Relaxed structures: Ga4AsBi3

In Ga4AsBi3, one As atom in 4 was replaced by S, Ge or Se. All runs used one cell of 32 atoms, in which the atoms and the lattice relaxed.

S substituting for As in Ga4AsBi3 (Amm2), 1 in 4, relaxed in PBE:
{"group": "Imm2", "cell": {"a": 8.901, "b": 17.852, "c": 12.548}, "sites": [["As", "2b", 0, 0.5, 0.6246], ["As", "4d", 0, 0.2525, 0.6261], ["Bi", "2a", 0, 0, 0.1262], ["Bi", "2b", 0, 0.5, 0.126], ["Bi", "4d", 0, 0.2495, 0.127], ["Bi", "8e", 0.2482, 0.1256, 0.8734], ["Bi", "8e", 0.2486, 0.376, 0.8753], ["Ga", "4c", 0.2312, 0, 0.7436], ["Ga", "4c", 0.2342, 0.5, 0.7427], ["Ga", "4d", 0, 0.125, 0.0001], ["Ga", "4d", 0, 0.1293, 0.5114], ["Ga", "4d", 0, 0.3746, 0.0013], ["Ga", "4d", 0, 0.3769, 0.5108], ["Ga", "8e", 0.2344, 0.251, 0.7438], ["S", "2a", 0, 0, 0.627]]}

Ge substituting for As in Ga4AsBi3 (Amm2), 1 in 4, relaxed in PBE:
{"group": "Imm2", "cell": {"a": 8.874, "b": 17.666, "c": 12.604}, "sites": [["As", "2b", 0, 0.5, 0.3753], ["As", "4d", 0, 0.2491, 0.3762], ["Bi", "2a", 0, 0, 0.8732], ["Bi", "2b", 0, 0.5, 0.8708], ["Bi", "4d", 0, 0.2511, 0.8736], ["Bi", "8e", 0.2471, 0.1258, 0.6257], ["Bi", "8e", 0.2475, 0.3758, 0.6249], ["Ga", "4c", 0.2299, 0, 0.2584], ["Ga", "4c", 0.2326, 0.5, 0.256], ["Ga", "4d", 0, 0.1226, 0.4843], ["Ga", "4d", 0, 0.1255, 0.0011], ["Ga", "4d", 0, 0.3742, 0.4855], ["Ga", "4d", 0, 0.3764, 0.0024], ["Ga", "8e", 0.2322, 0.2493, 0.2571], ["Ge", "2a", 0, 0, 0.3751]]}

Se substituting for As in Ga4AsBi3 (Amm2), 1 in 4, relaxed in PBE:
{"group": "Imm2", "cell": {"a": 8.923, "b": 17.878, "c": 12.588}, "sites": [["As", "2b", 0, 0.5, 0.3749], ["As", "4d", 0, 0.2525, 0.374], ["Bi", "2a", 0, 0, 0.8735], ["Bi", "2b", 0, 0.5, 0.8763], ["Bi", "4d", 0, 0.249, 0.8729], ["Bi", "8e", 0.2475, 0.3754, 0.1259], ["Bi", "8e", 0.2496, 0.1263, 0.1249], ["Ga", "4c", 0.2342, 0.5, 0.2574], ["Ga", "4c", 0.2412, 0, 0.2519], ["Ga", "4d", 0, 0.1246, 0], ["Ga", "4d", 0, 0.1324, 0.4926], ["Ga", "4d", 0, 0.3735, 0.9991], ["Ga", "4d", 0, 0.3764, 0.4875], ["Ga", "8e", 0.2342, 0.2506, 0.2568], ["Se", "2a", 0, 0, 0.3743]]}
